Relaxed structures: La4Te3S

Films of La4Te3S with (11-20) faces were cut to different thicknesses. Each has the bulk's composition, and bare surfaces. Indices refer to the conventional cell of the ordered crystal (R-3m). The in-plane lattice was held at the bulk's, and all atoms relaxed.

The (11-20) surface of La4Te3S (R-3m), 4.4 Å film, relaxed in r2SCAN:
16
Lattice="15.1653 -0.0095 0 -1.2961 7.5831 0 0 0 15.1828" pbc="T T F"
Te 3.619 1.968 5.986
Te 10.25 5.606 5.986
Te -0.648 3.792 6.364
S 7.583 -0.005 6.833
La 12.869 0.927 6.925
La 8.974 2.626 6.876
La 4.895 4.948 6.876
La 1 6.647 6.925
La 5.543 1.156 8.307
La 1.648 2.855 8.258
S 6.935 3.787 8.349
La 12.221 4.718 8.258
La 8.326 6.417 8.307
Te 0 0 8.819
Te 10.898 1.814 9.197
Te 2.971 5.759 9.197

The (11-20) surface of La4Te3S (R-3m), 4.4 Å film, relaxed in PBEsol:
16
Lattice="14.972 0.0032 0 -1.2733 7.4499 0 0 0 15.1828" pbc="T T F"
Te 3.548 1.95 6.025
Te 10.151 5.503 6.025
Te -0.637 3.725 6.34
S 7.486 0.002 6.814
La 12.746 0.915 6.912
La 8.849 2.583 6.885
La 4.85 4.87 6.885
La 0.953 6.538 6.912
La 5.487 1.145 8.298
La 1.59 2.813 8.27
La 12.109 4.64 8.27
La 8.212 6.308 8.298
S 6.849 3.727 8.368
Te 0 0 8.843
Te 10.787 1.778 9.158
Te 2.911 5.675 9.158

The (11-20) surface of La4Te3S (R-3m), 6.5 Å film, relaxed in r2SCAN:
24
Lattice="15.1653 -0.0095 0 -1.2961 7.5831 0 0 0 17.3655" pbc="T T F"
Te 3.612 1.982 6.275
Te -0.648 3.792 6.323
Te 10.257 5.591 6.275
S 7.583 -0.005 6.681
La 13.064 0.878 6.65
La 0.806 6.695 6.65
La 8.645 2.714 6.755
La 5.224 4.859 6.755
Te 0 0 8.683
La 5.717 1.108 8.683
Te 10.924 1.835 8.683
La 1.474 2.837 8.683
S 6.935 3.787 8.683
La 12.395 4.737 8.683
Te 2.945 5.738 8.683
La 8.152 6.466 8.683
La 8.645 2.714 10.611
La 5.224 4.859 10.611
S 7.583 -0.005 10.684
La 13.064 0.878 10.715
La 0.806 6.695 10.715
Te -0.648 3.792 11.042
Te 3.612 1.982 11.09
Te 10.257 5.591 11.09

The (11-20) surface of La4Te3S (R-3m), 6.5 Å film, relaxed in PBEsol:
24
Lattice="14.972 0.0032 0 -1.2733 7.4499 0 0 0 17.3655" pbc="T T F"
Te 3.566 1.958 6.306
Te 10.132 5.495 6.306
Te -0.637 3.725 6.352
S 7.486 0.002 6.701
La 12.897 0.872 6.665
La 0.802 6.581 6.665
La 8.534 2.674 6.77
La 5.165 4.779 6.77
Te 0 0 8.683
La 5.642 1.093 8.683
Te 10.784 1.808 8.683
La 1.457 2.796 8.683
S 6.849 3.727 8.683
La 12.242 4.657 8.683
Te 2.915 5.645 8.683
La 8.057 6.361 8.683
La 8.534 2.674 10.595
La 5.165 4.779 10.595
S 7.486 0.002 10.664
La 12.897 0.872 10.701
La 0.802 6.581 10.701
Te -0.637 3.725 11.013
Te 3.566 1.958 11.06
Te 10.132 5.495 11.06

The (11-20) surface of La4Te3S (R-3m), 8.7 Å film, relaxed in r2SCAN:
32
Lattice="15.1653 -0.0095 0 -1.2961 7.5831 0 0 0 19.5483" pbc="T T F"
Te -0.648 3.792 6.161
Te 3.675 1.963 6.259
Te 10.194 5.61 6.259
La 13.153 0.825 6.627
La 0.717 6.748 6.627
S 7.583 -0.005 6.662
La 8.639 2.717 6.801
La 5.231 4.857 6.801
La 1.454 2.869 8.517
La 12.415 4.705 8.517
La 5.778 1.036 8.7
Te 10.99 1.8 8.666
Te 2.879 5.774 8.666
La 8.092 6.538 8.7
Te 0 0 8.805
S 6.935 3.787 8.764
Te -0.648 3.792 10.743
S 7.583 -0.005 10.784
La 8.74 2.746 10.848
La 5.13 4.827 10.848
Te 3.527 1.982 10.883
Te 10.342 5.592 10.883
La 13.063 0.913 11.031
La 0.806 6.66 11.031
La 5.879 1.065 12.747
La 7.99 6.508 12.747
La 1.365 2.957 12.922
S 6.935 3.787 12.886
La 12.505 4.617 12.922
Te 10.842 1.819 13.289
Te 3.027 5.755 13.289
Te 0 0 13.387

The (11-20) surface of La4Te3S (R-3m), 8.7 Å film, relaxed in PBEsol:
32
Lattice="14.972 0.0032 0 -1.2733 7.4499 0 0 0 19.5483" pbc="T T F"
Te -0.637 3.725 6.21
Te 3.634 1.931 6.302
Te 10.064 5.522 6.302
S 7.486 0.002 6.699
La 12.955 0.836 6.687
La 0.744 6.617 6.687
La 8.546 2.676 6.849
La 5.153 4.777 6.849
La 1.443 2.822 8.53
La 12.256 4.631 8.53
La 5.699 1.028 8.71
Te 10.844 1.775 8.707
Te 2.854 5.678 8.707
La 8 6.425 8.71
Te 0 0 8.816
S 6.849 3.727 8.782
Te -0.637 3.725 10.732
S 7.486 0.002 10.766
Te 3.491 1.953 10.841
La 8.637 2.701 10.838
La 5.062 4.753 10.838
Te 10.208 5.5 10.841
La 12.893 0.906 11.018
La 0.806 6.547 11.018
La 5.79 1.052 12.699
La 7.909 6.401 12.699
S 6.849 3.727 12.849
La 1.38 2.892 12.862
La 12.318 4.561 12.862
Te 10.701 1.797 13.246
Te 2.998 5.656 13.246
Te 0 0 13.338

The (11-20) surface of La4Te3S (R-3m), 10.9 Å film, relaxed in r2SCAN:
40
Lattice="15.1653 -0.0095 0 -1.2961 7.5831 0 0 0 21.7311" pbc="T T F"
Te -0.648 3.792 6.138
Te 3.681 1.934 6.238
Te 10.188 5.64 6.238
La 13.041 0.891 6.608
La 0.828 6.683 6.608
S 7.583 -0.005 6.652
La 8.594 2.746 6.751
La 5.276 4.827 6.751
La 1.456 2.846 8.442
La 12.414 4.728 8.442
Te 0 0 8.636
La 5.776 1.067 8.641
La 8.093 6.507 8.641
Te 10.911 1.847 8.657
Te 2.958 5.727 8.657
S 6.935 3.787 8.775
S 7.583 -0.005 10.866
La 13.083 0.91 10.866
Te 3.518 1.989 10.866
La 8.675 2.785 10.866
Te -0.648 3.792 10.866
La 5.195 4.789 10.866
Te 10.351 5.585 10.866
La 0.787 6.664 10.866
S 6.935 3.787 12.956
Te 0 0 13.095
La 5.776 1.067 13.09
Te 10.911 1.847 13.074
Te 2.958 5.727 13.074
La 8.093 6.507 13.09
La 1.456 2.846 13.289
La 12.414 4.728 13.289
La 8.594 2.746 14.981
La 5.276 4.827 14.981
S 7.583 -0.005 15.079
La 13.041 0.891 15.123
La 0.828 6.683 15.123
Te 3.681 1.934 15.493
Te 10.188 5.64 15.493
Te -0.648 3.792 15.593

The (11-20) surface of La4Te3S (R-3m), 10.9 Å film, relaxed in PBEsol:
40
Lattice="14.972 0.0032 0 -1.2733 7.4499 0 0 0 21.7311" pbc="T T F"
Te -0.637 3.725 6.203
Te 3.648 1.914 6.319
Te 10.051 5.539 6.319
S 7.486 0.002 6.722
La 12.862 0.888 6.668
La 0.836 6.566 6.668
La 8.507 2.683 6.834
La 5.192 4.77 6.834
La 1.435 2.814 8.5
La 12.264 4.639 8.5
Te 0 0 8.666
La 5.697 1.046 8.711
Te 10.777 1.816 8.712
Te 2.922 5.637 8.712
La 8.002 6.407 8.711
S 6.849 3.727 8.804
S 7.486 0.002 10.866
La 12.917 0.895 10.866
Te 3.465 1.974 10.866
La 8.578 2.731 10.866
Te -0.637 3.725 10.866
La 5.121 4.722 10.866
Te 10.234 5.479 10.866
La 0.782 6.558 10.866
S 6.849 3.727 12.927
La 5.697 1.046 13.02
Te 10.777 1.816 13.019
Te 2.922 5.637 13.019
La 8.002 6.407 13.02
Te 0 0 13.066
La 1.435 2.814 13.231
La 12.264 4.639 13.231
La 8.507 2.683 14.897
La 5.192 4.77 14.897
S 7.486 0.002 15.009
La 12.862 0.888 15.064
La 0.836 6.566 15.064
Te 3.648 1.914 15.412
Te 10.051 5.539 15.412
Te -0.637 3.725 15.528
